Tetragonal La2GaSi2 from first principles

This crystal was modelled from Y2GaSi2 (P4/mbm) by replacing Y by La.

r2SCAN: meta-GGA DFT (our DFT code), gave the structure
HSE06: hybrid DFT (our DFT code), relaxed for itself
PBEsol: plane-wave DFT (our DFT code), relaxed for itself
PET-OMat-S: machine-learned potential, relaxed for itself

Computing times, on virtual CPUs of a shared AMD EPYC server
Method | k-points | One run
r2SCAN (our DFT code) | 5×5×7 | 40 s on 1 CPU
PBEsol (our DFT code) | 5×5×7 | 25 s on 1 CPU
r2SCAN+SOC (our DFT code) | 5×5×7 | 56 s on 2 CPUs
HSE06 (our DFT code) | 5×5×7 | 42 s on 6 CPUs
HISS (our DFT code) | 5×5×7 | 47 s on 6 CPUs
PET-OMat-S | n/a | under 1 s on 1 CPU
One run is the wall time to compute the 10-atom cell from scratch, at fixed geometry with those k-points, plus any analysis of its bands, orbitals and charges, which differs between methods.

HSE06 tends to make a metal's bands too wide and its moments too large, so a GGA is often nearer to measurement. The density of states is a broadened average over interpolated bands, and can be 20% or more from the value at the Fermi level itself. A review of the runs doubts the density of states from r2SCAN (our DFT code), PBEsol (our DFT code), r2SCAN+SOC (our DFT code), HSE06 (our DFT code) and HISS (our DFT code), as the k-mesh, or the interpolation on it, may be too coarse.

Tetragonal, P4/mbm (No. 127), with a = 7.395 Å, c = 4.478 Å
Si 4h (0.113, 0.387, 1/2)
Ga 2b (0, 0, 1/2)
La 4g (0.317, 0.183, 0)

Property | Method and value
Formation energy (eV/atom) | r2SCAN gives −0.691, HSE06 gives −0.721, PBEsol gives −0.677, PET-OMat-S gives −0.655
Volume per atom (Å³) | r2SCAN gives 24.49, HSE06 gives 24.17, PBEsol gives 23.08, PET-OMat-S gives 24.25
Bulk modulus (GPa) | HSE06 gives 61, PBEsol gives 65, PET-OMat-S gives 56
Density of states at E_F (states/eV per atom) | r2SCAN gives 0.50, HSE06 gives 0.41, PBEsol gives 0.49
Shear modulus (GPa) | HSE06 gives 37, PBEsol gives 41, PET-OMat-S gives 34
Debye temperature from elasticity (K) | HSE06 gives 294, PBEsol gives 307, PET-OMat-S gives 285
Highest phonon at Γ (cm⁻¹) | HSE06 gives 396, PBEsol gives 384, PET-OMat-S gives 382

It has no band gap in r2SCAN, and the states at the Fermi level are mainly La d and Si p. It has none in HSE06 or HISS either. PBEsol in the program GPAW has no result, as it didn't converge within the allowed steps.

At 0 K, PBEsol finds no imaginary vibration at the zone centre, though PET-OMat-S finds it unstable, with imaginary vibration in a supercell of 80 atoms (down to 51i cm⁻¹).